Relaxed structures: HfZr2Pd4As4

In HfZr2Pd4As4, every Pd atom was replaced by Ni or Pt. Each began in the structure of HfZr2Pd4As4, and the atoms and the lattice relaxed within its symmetry.

HfZr2Pd4As4 (Pm), relaxed in LDA (GPAW):
{"group": "Pm", "cell": {"a": 6.482, "b": 3.862, "c": 7.583, "beta": 90.14}, "sites": [["As", "1a", 0.2126, 0, 0.6835], ["As", "1a", 0.7036, 0, 0.4277], ["As", "1b", 0.2431, 0.5, 0.1854], ["As", "1b", 0.7121, 0.5, 0.9394], ["Hf", "1a", 0.9988, 0, 0.9997], ["Pd", "1a", 0.1037, 0, 0.3665], ["Pd", "1a", 0.611, 0, 0.7533], ["Pd", "1b", 0.3155, 0.5, 0.8727], ["Pd", "1b", 0.8341, 0.5, 0.2471], ["Zr", "1b", 0.4296, 0.5, 0.4915], ["Zr", "1b", 0.9241, 0.5, 0.6246]]}

HfZr2Ni4As4 (Pm), relaxed in PBEsol (VASP):
{"group": "Pm", "cell": {"a": 6.368, "b": 3.778, "c": 7.179, "beta": 90.3}, "sites": [["As", "1a", 0.2309, 0, 0.3104], ["As", "1a", 0.7234, 0, 0.5866], ["As", "1b", 0.2247, 0.5, 0.8158], ["As", "1b", 0.6832, 0.5, 0.055], ["Hf", "1a", 0.9822, 0, 0.9982], ["Ni", "1a", 0.1002, 0, 0.6318], ["Ni", "1a", 0.6096, 0, 0.2444], ["Ni", "1b", 0.3161, 0.5, 0.1305], ["Ni", "1b", 0.8436, 0.5, 0.7514], ["Zr", "1b", 0.4417, 0.5, 0.5109], ["Zr", "1b", 0.9327, 0.5, 0.3735]]}

HfZr2Pt4As4 (Pm), relaxed in PBEsol (VASP):
{"group": "Pm", "cell": {"a": 6.544, "b": 3.922, "c": 7.621, "beta": 90.07}, "sites": [["As", "1a", 0.2144, 0, 0.6814], ["As", "1a", 0.6992, 0, 0.4184], ["As", "1b", 0.2531, 0.5, 0.1904], ["As", "1b", 0.6998, 0.5, 0.944], ["Hf", "1a", 0.9947, 0, 0.9971], ["Pt", "1a", 0.1058, 0, 0.3635], ["Pt", "1a", 0.622, 0, 0.7504], ["Pt", "1b", 0.303, 0.5, 0.8774], ["Pt", "1b", 0.8356, 0.5, 0.2462], ["Zr", "1b", 0.4342, 0.5, 0.4966], ["Zr", "1b", 0.9265, 0.5, 0.626]]}

HfZr2Pt4As4 (Pm), relaxed in LDA (GPAW):
{"group": "Pm", "cell": {"a": 6.501, "b": 3.888, "c": 7.571, "beta": 90.04}, "sites": [["As", "1a", 0.2128, 0, 0.6814], ["As", "1a", 0.6979, 0, 0.4189], ["As", "1b", 0.2546, 0.5, 0.19], ["As", "1b", 0.7016, 0.5, 0.9439], ["Hf", "1a", 0.9952, 0, 0.9973], ["Pt", "1a", 0.1061, 0, 0.3632], ["Pt", "1a", 0.6205, 0, 0.7502], ["Pt", "1b", 0.3047, 0.5, 0.8769], ["Pt", "1b", 0.8352, 0.5, 0.2473], ["Zr", "1b", 0.4335, 0.5, 0.4964], ["Zr", "1b", 0.9261, 0.5, 0.6258]]}

HfZr2Ni4As4 (Pm), held on the lattice of HfZr2Pd4As4, relaxed in r2SCAN (VASP):
{"group": "Pm", "cell": {"a": 6.632, "b": 3.915, "c": 7.693, "beta": 90.34}, "sites": [["As", "1a", 0.2337, 0, 0.6927], ["As", "1a", 0.7232, 0, 0.4223], ["As", "1b", 0.2142, 0.5, 0.191], ["As", "1b", 0.6969, 0.5, 0.9308], ["Hf", "1a", 0.9878, 0, 0.0031], ["Ni", "1a", 0.0862, 0, 0.3668], ["Ni", "1a", 0.6236, 0, 0.7491], ["Ni", "1b", 0.303, 0.5, 0.8746], ["Ni", "1b", 0.8495, 0.5, 0.2457], ["Zr", "1b", 0.4366, 0.5, 0.4922], ["Zr", "1b", 0.9336, 0.5, 0.6231]]}

HfZr2Ni4As4 (Pm), held on the lattice of HfZr2Pd4As4, relaxed in PBEsol (VASP):
{"group": "Pm", "cell": {"a": 6.537, "b": 3.893, "c": 7.644, "beta": 90.17}, "sites": [["As", "1a", 0.2326, 0, 0.6921], ["As", "1a", 0.7243, 0, 0.4209], ["As", "1b", 0.2178, 0.5, 0.1891], ["As", "1b", 0.6923, 0.5, 0.9332], ["Hf", "1a", 0.9864, 0, 0.0022], ["Ni", "1a", 0.091, 0, 0.3673], ["Ni", "1a", 0.6155, 0, 0.7507], ["Ni", "1b", 0.3103, 0.5, 0.8724], ["Ni", "1b", 0.8481, 0.5, 0.2469], ["Zr", "1b", 0.4368, 0.5, 0.4925], ["Zr", "1b", 0.9331, 0.5, 0.6241]]}
